Computed properties of HfZrNbSb (I4/mmm)

This crystal was modelled from Ti2NbSb (P4/mmm) by replacing 50% of the Ti by Zr in an ordered pattern, then replacing Ti by Hf.

How was it computed?
r2SCAN: meta-GGA DFT, gave the structure
HSE06: hybrid DFT, relaxed for itself
PBEsol: plane-wave DFT, relaxed for itself
SevenNet-l3i5: machine-learned potential, relaxed for itself

Computing times, on virtual CPUs of a shared AMD EPYC server
Method | k-points | One run
r2SCAN | 8×8×8 | 1.7 min on 1 CPU
PBEsol | 8×8×8 | 53 s on 1 CPU
r2SCAN+D3(BJ)-ATM | 8×8×8 | 88 s on 1 CPU
HSE06 | 7×7×7 | 70 s on 8 CPUs
HISS | 7×7×7 | 62 s on 8 CPUs
SevenNet-l3i5 | n/a | under 1 s on 1 CPU
PBEsol+DMFT (w2dynamics) | 8×8×8 | not given
One run is the wall time to compute the 8-atom cell from scratch, at fixed geometry with those k-points, plus any analysis of its bands, orbitals and charges, which differs between methods. DMFT's k-points and times are for primitive cells, which can have fewer atoms, and one run covers its bands and all the iterations of its loop.

HSE06 tends to make a metal's bands too wide and its moments too large, so a GGA is often nearer to measurement. The density of states is a broadened average over interpolated bands, and can be 20% or more from the value at the Fermi level itself.

Where are the atoms?
The crystal is tetragonal (I4/mmm). Its primitive cell in fractional coordinates:
a, b, c = 5.165, 5.165, 7.25 Å; α, β, γ = 110.86°, 110.86°, 90°
Zr 0.1235 0.1235 0.2469
Zr 0.3765 0.3765 0.7531
Hf 0.6227 0.6227 0.2454
Hf 0.8773 0.8773 0.7546
Nb 0 0.5 0
Nb 0.5 0 0
Sb 0.25 0.75 0.5
Sb 0.75 0.25 0.5

What does the calculation predict?
Property | r2SCAN | HSE06 | PBEsol | SevenNet-l3i5
Formation energy (eV/atom) | −0.418 | −0.451 | −0.401 | −0.251
Volume per atom (Å³) | 20.88 | 20.73 | 20.24 | 21.46
Bulk modulus (GPa) | n/a | n/a | 133 | 114
Density of states at E_F (states/eV per atom) | 0.56 | 0.43 | 0.62 | n/a
Shear modulus (GPa) | n/a | n/a | 68 | 14
Debye temperature from elasticity (K) | n/a | n/a | 319 | 152
Highest phonon at Γ (cm⁻¹) | n/a | n/a | 210 | 153

It has no band gap in r2SCAN, and the states at the Fermi level are mainly Nb d, Zr d and Hf d. It has none in HSE06 or HISS either. Dynamical mean-field theory (PBEsol+DMFT in w2dynamics; U = 3 eV and J = 0.48 eV on Nb d; a static U of 2 eV on Sb p) describes the paramagnet at 600 K. Such results depend on U and J, and some true Mott insulators stay metals. The paramagnet is a Fermi liquid. It has a mass enhancement of 1.1 and no large unscreened d moment.

What is known of its stability?
At 0 K, PBEsol finds no imaginary vibration at the zone centre, though SevenNet-l3i5 finds a vibration that is very soft or unstable.